Relaxed structures: AlCu

The amount of Au in AlCu was varied, by putting it in place of one Cu atom in cells of 36, 16 and 8 atoms. In each cell the atoms and the lattice relaxed.

AlCu (P63/mmc), relaxed in r2SCAN (VASP):
{"group": "P6_3/mmc", "cell": {"a": 2.742, "c": 8.11}, "sites": [["Al", "2c", "1/3", "2/3", 0.25], ["Cu", "2a", 0, 0, 0]]}

AlCu (P63/mmc), relaxed in PBE+D3(BJ) (CP2K):
{"group": "P6_3/mmc", "cell": {"a": 2.736, "c": 8.079}, "sites": [["Al", "2c", "1/3", "2/3", 0.25], ["Cu", "2a", 0, 0, 0]]}

Au substituting for Cu in AlCu (P63/mmc), 5.56% Au, relaxed in r2SCAN (VASP):
{"group": "P-3m1", "cell": {"a": 8.262, "c": 8.167}, "sites": [["Al", "6i", 0.1121, 0.556, 0.2507], ["Al", "6i", 0.1131, 0.2262, 0.255], ["Al", "6i", 0.2226, 0.4453, 0.7494], ["Au", "1a", 0, 0, 0], ["Cu", "1b", 0, 0, 0.5], ["Cu", "2d", "1/3", "2/3", 0.5007], ["Cu", "2d", "1/3", "2/3", 0.9996], ["Cu", "6g", 0, 0.3401, 0], ["Cu", "6h", 0, 0.3354, 0.5]]}

Au substituting for Cu in AlCu (P63/mmc), 5.56% Au, relaxed in PBEsol (GPAW):
{"group": "P-3m1", "cell": {"a": 8.302, "c": 8.142}, "sites": [["Al", "6i", 0.1122, 0.5561, 0.7494], ["Al", "6i", 0.1133, 0.2266, 0.7447], ["Al", "6i", 0.2226, 0.4451, 0.2505], ["Au", "1a", 0, 0, 0], ["Cu", "1b", 0, 0, 0.5], ["Cu", "2d", "1/3", "2/3", 0.0005], ["Cu", "2d", "1/3", "2/3", 0.4992], ["Cu", "6g", 0, 0.3399, 0], ["Cu", "6h", 0, 0.336, 0.5]]}

Au substituting for Cu in AlCu (P63/mmc), 12.5% Au, relaxed in r2SCAN (VASP):
{"group": "P-3m1", "cell": {"a": 5.543, "c": 8.205}, "sites": [["Al", "2d", "1/3", "2/3", 0.748], ["Al", "6i", 0.1694, 0.3388, 0.2553], ["Au", "1a", 0, 0, 0], ["Cu", "1b", 0, 0, 0.5], ["Cu", "3e", 0, 0.5, 0], ["Cu", "3f", 0, 0.5, 0.5]]}

Au substituting for Cu in AlCu (P63/mmc), 12.5% Au, relaxed in PBEsol (GPAW):
{"group": "P-3m1", "cell": {"a": 5.567, "c": 8.183}, "sites": [["Al", "2d", "1/3", "2/3", 0.7483], ["Al", "6i", 0.1696, 0.3392, 0.2555], ["Au", "1a", 0, 0, 0], ["Cu", "1b", 0, 0, 0.5], ["Cu", "3e", 0, 0.5, 0], ["Cu", "3f", 0, 0.5, 0.5]]}

Au substituting for Cu in AlCu (P63/mmc), 25% Au, relaxed in r2SCAN (VASP):
8
Lattice="2.8267 0 0 -1.4134 2.448 0 0 0 16.3605" pbc="T T T"
Au 0 0 0
Al 0 1.632 2.236
Cu 0 0 4.205
Al 1.413 0.816 6.191
Cu 0 0 8.18
Al 0 1.632 10.17
Cu 0 0 12.156
Al 1.413 0.816 14.124

Au substituting for Cu in AlCu (P63/mmc), 25% Au, relaxed in PBEsol (GPAW):
8
Lattice="2.8437 0 0 -1.4219 2.4627 0 0 0 16.271" pbc="T T T"
Au 0 0 0
Al 0 1.642 2.227
Cu 0 0 4.182
Al 1.422 0.821 6.157
Cu 0 0 8.136
Al 0 1.642 10.114
Cu 0 0 12.089
Al 1.422 0.821 14.044

Au substituting for Cu in AlCu (P63/mmc), 25% Au, relaxed in PBE (Quantum ESPRESSO):
8
Lattice="2.8689 0 0 -1.4345 2.4846 0 0 0 16.4095" pbc="T T T"
Au 0 0 0
Al 0 1.656 2.241
Cu 0 0 4.215
Al 1.434 0.828 6.207
Cu 0 0 8.205
Al 0 1.656 10.202
Cu 0 0 12.195
Al 1.434 0.828 14.169

Au substituting for Cu in AlCu (P63/mmc), 25% Au, relaxed in PBE+D3(BJ) (CP2K):
8
Lattice="2.8211 0 0 -1.4106 2.4432 0 0 0 16.2752" pbc="T T T"
Au 0 0 0
Al 0 1.629 2.217
Cu 0 0 4.171
Al 1.411 0.814 6.154
Cu 0 0 8.138
Al 0 1.629 10.121
Cu 0 0 12.104
Al 1.411 0.814 14.058
